Relaxed structures: CdZnSSe

In CdZnSSe, one Se atom in 8 (next to 3 Cd and 1 Zn) was replaced by P, Br or Bi. All runs used one cell of 32 atoms, in which the atoms and the lattice relaxed.

CdZnSSe (P3m1), relaxed in PBE (VASP):
{"group": "P3m1", "cell": {"a": 4.108, "c": 13.599}, "sites": [["Cd", "1a", 0, 0, 0.7391], ["Cd", "1c", "2/3", "1/3", 0.995], ["S", "1a", 0, 0, 0.5502], ["S", "1c", "2/3", "1/3", 0.8075], ["Se", "1a", 0, 0, 0.0768], ["Se", "1c", "2/3", "1/3", 0.3177], ["Zn", "1a", 0, 0, 0.2589], ["Zn", "1c", "2/3", "1/3", 0.5008]]}

P substituting for Se (next to 3 Cd and 1 Zn) in CdZnSSe (P3m1), 1 in 8, spin-polarized, relaxed in PBE (VASP):
{"group": "P3m1", "cell": {"a": 8.163, "c": 13.633}, "sites": [["Cd", "1a", 0, 0, 0.2621], ["Cd", "1b", "1/3", "2/3", 0.0018], ["Cd", "3d", 0.0011, 0.5005, 0.261], ["Cd", "3d", 0.3153, 0.1576, 0.005], ["P", "1a", 0, 0, 0.9208], ["S", "1a", 0, 0, 0.45], ["S", "1b", "1/3", "2/3", 0.1895], ["S", "3d", 0.0003, 0.5002, 0.4494], ["S", "3d", 0.3334, 0.1667, 0.1918], ["Se", "1b", "1/3", "2/3", 0.6826], ["Se", "3d", 0.3316, 0.1658, 0.682], ["Se", "3d", 0.5027, 0.0054, 0.9235], ["Zn", "1a", 0, 0, 0.7499], ["Zn", "1b", "1/3", "2/3", 0.4998], ["Zn", "3d", 0.3334, 0.1667, 0.4996], ["Zn", "3d", 0.5008, 0.0015, 0.7409]]}

Br substituting for Se (next to 3 Cd and 1 Zn) in CdZnSSe (P3m1), 1 in 8, relaxed in PBE (VASP):
{"group": "P3m1", "cell": {"a": 8.22, "c": 13.809}, "sites": [["Br", "1a", 0, 0, 0.9188], ["Cd", "1a", 0, 0, 0.264], ["Cd", "1b", "1/3", "2/3", 0.0128], ["Cd", "3d", 0.3559, 0.178, 0.0109], ["Cd", "3d", 0.5003, 0.0006, 0.2639], ["S", "1a", 0, 0, 0.4509], ["S", "1b", "1/3", "2/3", 0.1956], ["S", "3d", 0.3327, 0.1664, 0.1935], ["S", "3d", 0.5, 0.0001, 0.4504], ["Se", "1b", "1/3", "2/3", 0.6805], ["Se", "3d", 0.0057, 0.5028, 0.9218], ["Se", "3d", 0.3371, 0.1686, 0.6809], ["Zn", "1a", 0, 0, 0.7197], ["Zn", "1b", "1/3", "2/3", 0.4976], ["Zn", "3d", 0.0032, 0.5016, 0.7401], ["Zn", "3d", 0.3349, 0.1675, 0.4973]]}

Bi substituting for Se (next to 3 Cd and 1 Zn) in CdZnSSe (P3m1), 1 in 8, spin-polarized, relaxed in PBE (VASP):
{"group": "P3m1", "cell": {"a": 8.201, "c": 13.859}, "sites": [["Bi", "1a", 0, 0, 0.9122], ["Cd", "1a", 0, 0, 0.263], ["Cd", "1b", "1/3", "2/3", 0], ["Cd", "3d", 0.0072, 0.5036, 0.2644], ["Cd", "3d", 0.3395, 0.1697, 0.0167], ["S", "1a", 0, 0, 0.4495], ["S", "1b", "1/3", "2/3", 0.1874], ["S", "3d", 0.0032, 0.5016, 0.4494], ["S", "3d", 0.3368, 0.1684, 0.1992], ["Se", "1b", "1/3", "2/3", 0.6836], ["Se", "3d", 0.3395, 0.1698, 0.6761], ["Se", "3d", 0.5026, 0.0053, 0.9227], ["Zn", "1a", 0, 0, 0.7195], ["Zn", "1b", "1/3", "2/3", 0.5024], ["Zn", "3d", 0.3362, 0.1681, 0.4964], ["Zn", "3d", 0.5006, 0.0012, 0.7412]]}
